NbPt2 (Cmcm)

This crystal was modelled from TaPt2 (Cmcm) by replacing Ta by Nb.

How was it computed?
The DFT code relaxed the cell in r2SCAN, with the DFT code's soft PAW datasets, plane waves to 500 eV, Gaussian smearing of 0.1 eV. A copy was also relaxed with PBEsol.

Computing times, on virtual CPUs of a shared AMD EPYC server
Method | k-points | One run
r2SCAN | 10×10×8 | 70 s on 1 CPU
PBEsol | 10×10×8 | 62 s on 1 CPU
r2SCAN+SOC | 10×10×8 | 76 s on 6 CPUs
HSE06 | 8×8×7 | 52 s on 6 CPUs
PBEsol+DMFT (w2dynamics) | 8×8×8 | not given
One run is the wall time to compute the 6-atom cell from scratch, at fixed geometry with those k-points, plus any analysis of its bands, orbitals and charges, which differs between methods. DMFT's k-points and times are for primitive cells, which can have fewer atoms, and one run covers its bands and all the iterations of its loop.

The plasma energy is the unscreened one, from the bands' slopes on the Fermi surface, which was sampled on a fine grid of its own, and not on the k-mesh. It is not the plasmon's energy, which is shifted by transitions between bands. Among metals that have been measured, Drude fits to optical data mostly come within 10% of such values for simple and noble metals. They are up to about 40% lower for transition metals and their compounds, and lower still for strongly correlated ones. The mean over directions is a root mean square. Spin-orbit coupling can matter with Pt: in tests on metals with 5d elements, it lowered the plasma energy by 5% typically and 17% at most. The resistivity is only the part that phonons cause in a perfect, ordered crystal, by the Boltzmann equation with harmonic phonons and no thermal expansion. In tests, half of 74 compounds measured 1.1 to 2 times r2SCAN's value, or 1.2 to 2.1 times PBEsol's, in part from their defects. A quarter measured more, carbides often several times as much, and a few about a third less than was computed. Spin-orbit coupling is left out, and can matter with Pt: in tests with Ta, W, Re, Ir and Pt, leaving it out put the resistivity 4 to 36% low. The mean over directions is the inverse of the mean conductivity, and is near a polycrystal's value. A review of the runs doubts the resistivity from phonons at 300 K (mean over directions) and Drude plasma energy (mean over directions) from PBEsol, as this method may have relaxed the cell to another structure than the given one.

Where are the atoms?
Orthorhombic, Cmcm (No. 63), with a = 8.428 Å, b = 4.823 Å, c = 4.781 Å
Nb 4c (0, 0.732, 1/4)
Pt 8g (0.163, 0.220, 1/4)

What does the calculation predict?
Property | Method and value
Formation energy (eV/atom) | r2SCAN gives −0.750, PBEsol gives −0.704
Volume per atom (Å³) | r2SCAN gives 16.20, PBEsol gives 15.68
Resistivity from phonons at 300 K (mean over directions), in μΩ cm | PBEsol gives 30.3
Drude plasma energy (mean over directions), in eV | r2SCAN gives 4.35, PBEsol gives 4.07

It has no band gap in r2SCAN, and the states at the Fermi level are mainly Nb d and Pt d. It has none in HSE06 either. Dynamical mean-field theory (PBEsol+DMFT in w2dynamics; U = 3 eV and J = 0.48 eV on Nb d) describes the paramagnet at 600 K. Such results depend on U and J. The paramagnet is a Fermi liquid. It has a mass enhancement of 1.1 and no large unscreened d moment.

What is known of its stability?
At 0 K, PBEsol finds no imaginary vibration in a supercell of 162 atoms.